Computed properties of NaZr2AsTe2 (R-3m)

The starting structure is a calculated one from the Open Quantum Materials Database.

How was it computed?
Our DFT code relaxed the cell in r2SCAN, with our DFT code's soft PAW datasets, plane waves to 500 eV, Gaussian smearing of 0.1 eV. A copy was also relaxed with PBEsol (our DFT code) and the machine-learned potential PET-OMat-S.

Computing times, on virtual CPUs of a shared AMD EPYC server
Method | k-points | One run
r2SCAN (our DFT code) | 10×10×10 | 80 s on 1 CPU
r2SCAN (VASP) | 10×10×10 | not given
PBEsol (our DFT code) | 10×10×10 | 52 s on 1 CPU
r2SCAN+SOC (our DFT code) | 10×10×10 | 2.6 min on 4 CPUs
rMS-RPBEl (VASP) | 10×10×10 | not given
HSE06 (our DFT code) | 6×6×6 | 37 s on 4 CPUs
HISS+SOC (our DFT code) | 6×6×6 | 2.7 min on 16 CPUs
PET-OMat-S | n/a | under 1 s on 1 CPU
One run is the wall time to compute the 6-atom cell from scratch, at fixed geometry with those k-points, plus any analysis of its bands, orbitals and charges, which differs between methods.

The density of states is a broadened average over interpolated bands, and can be 20% or more from the value at the Fermi level itself.

What does the calculation predict?
Property | Method and value
Formation energy (eV/atom) | r2SCAN gives −1.242, PBEsol gives −1.085, PET-OMat-S gives −1.060
Volume per atom (Å³) | r2SCAN gives 25.27, PBEsol gives 24.48, PET-OMat-S gives 25.55
Bulk modulus (GPa) | PBEsol gives 57, PET-OMat-S gives 54
Density of states at E_F (states/eV per atom) | r2SCAN gives 0.29, PBEsol gives 0.30
Shear modulus (GPa) | PBEsol gives 31, PET-OMat-S gives 30
Debye temperature from elasticity (K) | PBEsol gives 258, PET-OMat-S gives 255
Highest phonon at Γ (cm⁻¹) | PBEsol gives 254, PET-OMat-S gives 245

It has no band gap in r2SCAN, and the states at the Fermi level are mainly Zr d.

What is known of its stability?
At 0 K, PBEsol finds no imaginary vibration at the zone centre.

Where are the atoms?
data_NaZr2AsTe2
_symmetry_space_group_name_H-M 'R-3m'
_symmetry_Int_Tables_number 166
_cell_length_a 4.02
_cell_length_b 4.02
_cell_length_c 32.502
_cell_angle_alpha 90
_cell_angle_beta 90
_cell_angle_gamma 120
loop_
_atom_site_label
_atom_site_fract_x
_atom_site_fract_y
_atom_site_fract_z
Na1 0 0 0
As1 0 0 0.5
Zr1 0 0 0.1238
Te1 0 0 0.2667